Relaxed structures: Rb2LiVS4

Films of Rb2LiVS4 with (010) faces were cut to different thicknesses. Each has the bulk's composition, and bare surfaces. The in-plane lattice was held at the bulk's, and all atoms relaxed.

Rb2LiVS4 (Fddd), relaxed in HSE06:
{"group": "Fddd", "origin": 2, "cell": {"a": 5.841, "b": 13.41, "c": 23.506}, "sites": [["Li", "8b", 0.125, 0.125, 0.625], ["Rb", "16g", 0.125, 0.125, 0.3032], ["S", "32h", 0.0887, 0.283, 0.4268], ["V", "8a", 0.125, 0.125, 0.125]]}

The (010) surface of Rb2LiVS4 (Fddd), 6.5 Å film, relaxed in HSE06:
16
Lattice="5.8413 0 0 -2.9207 11.7524 0 0 0 18.7398" pbc="T T F"
S 1.73 1.265 6.913
S 1.192 10.487 6.913
Li 0 0 7.949
Rb 3.206 3.926 7.892
Rb -0.285 7.827 7.892
V 2.921 0 8.109
S 4.213 1.16 9.385
S 0.168 4.716 9.355
S 2.753 7.036 9.355
S -1.292 10.593 9.385
V 1.461 5.876 10.631
Rb 1.175 1.95 10.848
Li -1.46 5.876 10.791
Rb 1.746 9.802 10.848
S 2.652 4.611 11.827
S 0.269 7.141 11.827

The (010) surface of Rb2LiVS4 (Fddd), 6.5 Å film, relaxed in PBEsol:
16
Lattice="5.7671 0 0 -2.8836 11.4974 0 0 0 18.7398" pbc="T T F"
S 1.692 1.273 6.908
S 1.192 10.224 6.908
Rb 3.151 3.869 7.907
Rb -0.266 7.628 7.907
Li 0 0 7.954
V 2.884 0 8.111
S 4.175 1.169 9.39
S 0.151 4.579 9.35
S 2.733 6.918 9.35
S -1.291 10.328 9.39
V 1.442 5.749 10.629
Rb 1.175 1.879 10.833
Li -1.441 5.749 10.786
Rb 1.709 9.618 10.833
S 2.634 4.475 11.832
S 0.25 7.022 11.832

The (010) surface of Rb2LiVS4 (Fddd), 6.5 Å film, relaxed in r2SCAN:
16
Lattice="5.8294 0 0 -2.9147 11.6785 0 0 0 18.7398" pbc="T T F"
S 1.71 1.272 6.9
S 1.206 10.407 6.9
Li 0 0 7.948
Rb 3.193 3.922 7.88
Rb -0.277 7.757 7.88
V 2.915 0 8.101
S 4.208 1.172 9.385
S 0.165 4.668 9.354
S 2.751 7.011 9.354
S -1.293 10.507 9.385
V 1.458 5.839 10.639
Li -1.457 5.839 10.792
Rb 1.18 1.918 10.86
Rb 1.735 9.761 10.86
S 2.663 4.567 11.84
S 0.252 7.111 11.84

The (010) surface of Rb2LiVS4 (Fddd), 9.8 Å film, relaxed in HSE06:
24
Lattice="5.8413 0 0 -2.9207 11.7524 0 0 0 22.0017" pbc="T T F"
S 1.763 1.315 6.558
S 1.158 10.438 6.558
Li 0 0 7.559
V 2.921 0 7.742
Rb 3.126 3.888 7.913
Rb -0.205 7.864 7.913
S 4.25 1.144 8.998
S -1.329 10.608 8.998
S 0.215 4.672 9.752
S 2.707 7.08 9.752
Rb 1.461 1.567 11.001
Li -1.46 5.876 11.001
V 1.461 5.876 11.001
Rb 1.461 10.185 11.001
S 2.707 4.672 12.25
S 0.215 7.08 12.25
S 4.513 1.144 13.003
S -1.591 10.608 13.003
Rb -0.205 3.888 14.088
Rb 3.126 7.864 14.088
V 0 0 14.26
Li 2.921 0 14.442
S 1.158 1.315 15.444
S 1.763 10.438 15.444

The (010) surface of Rb2LiVS4 (Fddd), 9.8 Å film, relaxed in PBEsol:
24
Lattice="5.7671 0 0 -2.8836 11.4974 0 0 0 22.0017" pbc="T T F"
S 1.733 1.33 6.644
S 1.151 10.167 6.644
Li 0 0 7.632
V 2.884 0 7.836
Rb 3.103 3.841 7.979
Rb -0.219 7.657 7.979
S 4.222 1.144 9.093
S -1.337 10.353 9.093
S 0.196 4.537 9.747
S 2.689 6.961 9.747
Rb 1.442 1.559 11.001
Li -1.441 5.749 11.001
V 1.442 5.749 11.001
Rb 1.442 9.939 11.001
S 2.689 4.537 12.255
S 0.196 6.961 12.255
S 4.43 1.144 12.909
S -1.545 10.353 12.909
Rb -0.219 3.841 14.023
Rb 3.103 7.657 14.023
V 0 0 14.166
Li 2.884 0 14.37
S 1.151 1.33 15.357
S 1.733 10.167 15.357

The (010) surface of Rb2LiVS4 (Fddd), 9.8 Å film, relaxed in r2SCAN:
24
Lattice="5.8294 0 0 -2.9147 11.6785 0 0 0 22.0017" pbc="T T F"
S 1.748 1.328 6.59
S 1.167 10.351 6.59
Li 0 0 7.59
V 2.915 0 7.779
Rb 3.136 3.896 7.926
Rb -0.22 7.782 7.926
S 4.252 1.151 9.041
S -1.337 10.528 9.041
S 0.205 4.626 9.744
S 2.711 7.052 9.744
Rb 1.458 1.581 11.001
Li -1.457 5.839 11.001
V 1.458 5.839 11.001
Rb 1.458 10.098 11.001
S 2.711 4.626 12.257
S 0.205 7.052 12.257
S 4.493 1.151 12.96
S -1.577 10.528 12.96
Rb -0.22 3.896 14.076
Rb 3.136 7.782 14.076
V 0 0 14.223
Li 2.915 0 14.412
S 1.167 1.328 15.411
S 1.748 10.351 15.411

The (010) surface of Rb2LiVS4 (Fddd), 13.0 Å film, relaxed in HSE06:
32
Lattice="5.8413 0 0 -2.9207 11.7524 0 0 0 25.2636" pbc="T T F"
S 1.746 1.286 6.659
S 1.175 10.467 6.659
Li 0 0 7.687
Rb 3.173 3.899 7.832
Rb -0.252 7.853 7.832
V 2.921 0 7.853
S 4.232 1.158 9.116
S -1.311 10.594 9.116
S 0.193 4.691 9.463
S 2.729 7.062 9.463
V 1.461 5.876 10.713
Li -1.46 5.876 10.794
Rb 1.305 1.668 10.94
Rb 1.617 10.085 10.94
S 2.683 4.636 11.938
S 0.239 7.116 11.938
S 4.62 1.24 13.326
S -1.698 10.512 13.326
Rb 0.156 4.209 14.323
Rb 2.765 7.544 14.323
Li 2.921 0 14.469
V 0 0 14.551
S 1.269 1.186 15.8
S 1.653 10.567 15.8
S 3.07 4.718 16.147
S -0.149 7.035 16.147
Rb 4.129 1.977 17.432
V -1.46 5.876 17.411
Rb -1.208 9.776 17.432
Li 1.461 5.876 17.576
S -0.285 4.591 18.604
S 3.206 7.162 18.604

The (010) surface of Rb2LiVS4 (Fddd), 13.0 Å film, relaxed in PBEsol:
32
Lattice="5.7671 0 0 -2.8836 11.4974 0 0 0 25.2636" pbc="T T F"
S 1.712 1.298 6.772
S 1.173 10.2 6.772
Li 0 0 7.8
Rb 3.132 3.848 7.94
Rb -0.247 7.649 7.94
V 2.884 0 7.973
S 4.199 1.164 9.237
S -1.315 10.333 9.237
S 0.18 4.547 9.536
S 2.704 6.95 9.536
V 1.442 5.749 10.789
Li -1.441 5.749 10.857
Rb 1.311 1.629 11
Rb 1.573 9.869 11
S 2.674 4.509 12.022
S 0.211 6.988 12.022
S 4.536 1.239 13.242
S -1.652 10.258 13.242
Rb 0.132 4.12 14.264
Rb 2.753 7.378 14.264
Li 2.884 0 14.407
V 0 0 14.474
S 1.263 1.202 15.728
S 1.622 10.296 15.728
S 3.01 4.585 16.027
S -0.126 6.913 16.027
Rb 4.078 1.901 17.324
V -1.441 5.749 17.291
Rb -1.194 9.597 17.324
Li 1.442 5.749 17.464
S -0.269 4.451 18.492
S 3.154 7.046 18.492

The (010) surface of Rb2LiVS4 (Fddd), 13.0 Å film, relaxed in r2SCAN:
32
Lattice="5.8294 0 0 -2.9147 11.6785 0 0 0 25.2636" pbc="T T F"
S 1.728 1.296 6.704
S 1.187 10.383 6.704
Li 0 0 7.739
V 2.915 0 7.902
Rb 3.17 3.901 7.865
Rb -0.255 7.777 7.865
S 4.232 1.168 9.172
S -1.316 10.51 9.172
S 0.191 4.636 9.503
S 2.725 7.042 9.503
Li -1.457 5.839 10.826
V 1.458 5.839 10.759
Rb 1.326 1.654 10.981
Rb 1.59 10.024 10.981
S 2.698 4.6 11.992
S 0.218 7.079 11.992
S 4.59 1.24 13.272
S -1.674 10.439 13.272
Rb 0.133 4.185 14.282
Rb 2.783 7.494 14.282
Li 2.915 0 14.438
V 0 0 14.505
S 1.267 1.203 15.761
S 1.648 10.475 15.761
S 3.056 4.671 16.091
S -0.14 7.007 16.091
Rb 4.117 1.938 17.399
V -1.457 5.839 17.361
Rb -1.202 9.74 17.399
Li 1.458 5.839 17.524
S -0.27 4.543 18.559
S 3.186 7.135 18.559

The (010) surface of Rb2LiVS4 (Fddd), 16.3 Å film, relaxed in HSE06:
40
Lattice="5.8413 0 0 -2.9207 11.7524 0 0 0 28.5254" pbc="T T F"
S 1.757 1.304 6.551
S 1.165 10.448 6.552
Li 0.001 0 7.561
V 2.921 0 7.738
Rb 3.156 3.902 7.82
Rb -0.236 7.85 7.819
S 4.243 1.151 8.997
S -1.321 10.602 8.997
S 0.2 4.688 9.544
S 2.721 7.065 9.545
Li -1.46 5.876 10.848
V 1.461 5.876 10.798
Rb 1.377 1.637 10.879
Rb 1.544 10.116 10.879
S 2.69 4.65 12.034
S 0.231 7.102 12.035
S 4.591 1.226 13.042
S -1.67 10.526 13.042
V 0.001 0 14.263
Li 2.921 0 14.263
Rb 0.001 4.15 14.263
Rb 2.921 7.602 14.263
S 1.251 1.226 15.483
S 1.671 10.526 15.483
S 3.152 4.65 16.491
S -0.23 7.102 16.49
Rb 4.466 1.637 17.646
Rb -1.543 10.116 17.646
V -1.459 5.876 17.728
Li 1.461 5.876 17.677
S -0.199 4.688 18.981
S 3.122 7.065 18.981
S 1.599 1.151 19.529
S 1.322 10.602 19.529
Rb 2.686 3.902 20.706
Rb 0.237 7.85 20.706
V 2.921 0 20.788
Li 0 0 20.965
S 4.086 1.304 21.974
S -1.164 10.448 21.973

The (010) surface of Rb2LiVS4 (Fddd), 16.3 Å film, relaxed in PBEsol:
40
Lattice="5.7671 0 0 -2.8836 11.4974 0 0 0 28.5254" pbc="T T F"
S 1.725 1.317 6.702
S 1.16 10.18 6.702
Li 0 0 7.703
V 2.884 0 7.896
Rb 3.121 3.851 7.961
Rb -0.237 7.646 7.961
S 4.213 1.153 9.156
S -1.329 10.345 9.156
S 0.185 4.548 9.637
S 2.699 6.95 9.637
Li -1.441 5.749 10.939
V 1.442 5.749 10.896
Rb 1.373 1.607 10.973
Rb 1.512 9.89 10.972
S 2.678 4.519 12.139
S 0.206 6.978 12.139
S 4.514 1.233 13.035
S -1.63 10.264 13.035
V 0.001 0 14.263
Li 2.884 0 14.263
Rb 0.001 4.081 14.263
Rb 2.884 7.416 14.263
S 1.254 1.233 15.49
S 1.631 10.264 15.49
S 3.09 4.519 16.386
S -0.205 6.978 16.386
Rb 4.395 1.607 17.553
V -1.441 5.749 17.63
Li 1.442 5.749 17.587
Rb -1.511 9.89 17.553
S -0.184 4.548 18.888
S 3.069 6.95 18.888
S 1.555 1.153 19.369
S 1.33 10.345 19.369
V 2.884 0 20.629
Rb 2.647 3.851 20.564
Rb 0.238 7.646 20.564
Li 0.001 0 20.822
S 4.043 1.317 21.824
S -1.159 10.18 21.823

The (010) surface of Rb2LiVS4 (Fddd), 16.3 Å film, relaxed in r2SCAN:
40
Lattice="5.8294 0 0 -2.9147 11.6785 0 0 0 28.5254" pbc="T T F"
S 1.741 1.316 6.601
S 1.174 10.362 6.601
Li 0 0 7.61
V 2.915 0 7.792
Rb 3.156 3.906 7.862
Rb -0.241 7.772 7.862
S 4.245 1.157 9.058
S -1.329 10.521 9.058
S 0.195 4.637 9.586
S 2.72 7.042 9.586
V 1.458 5.839 10.847
Rb 1.389 1.632 10.922
Li -1.457 5.839 10.889
Rb 1.526 10.047 10.922
S 2.701 4.609 12.091
S 0.214 7.069 12.091
S 4.57 1.235 13.035
S -1.654 10.444 13.035
V 0.001 0 14.263
Li 2.915 0 14.263
Rb 0.001 4.144 14.263
Rb 2.915 7.535 14.263
S 1.261 1.235 15.49
S 1.655 10.444 15.49
S 3.129 4.609 16.434
S -0.213 7.069 16.434
Rb 4.441 1.632 17.603
Li 1.458 5.839 17.636
Rb -1.525 10.047 17.604
V -1.457 5.839 17.679
S -0.194 4.637 18.94
S 3.11 7.042 18.94
S 1.586 1.157 19.468
S 1.33 10.521 19.468
V 2.915 0 20.733
Rb 2.675 3.906 20.664
Rb 0.242 7.772 20.663
Li 0.001 0 20.915
S 4.089 1.316 21.925
S -1.173 10.362 21.925
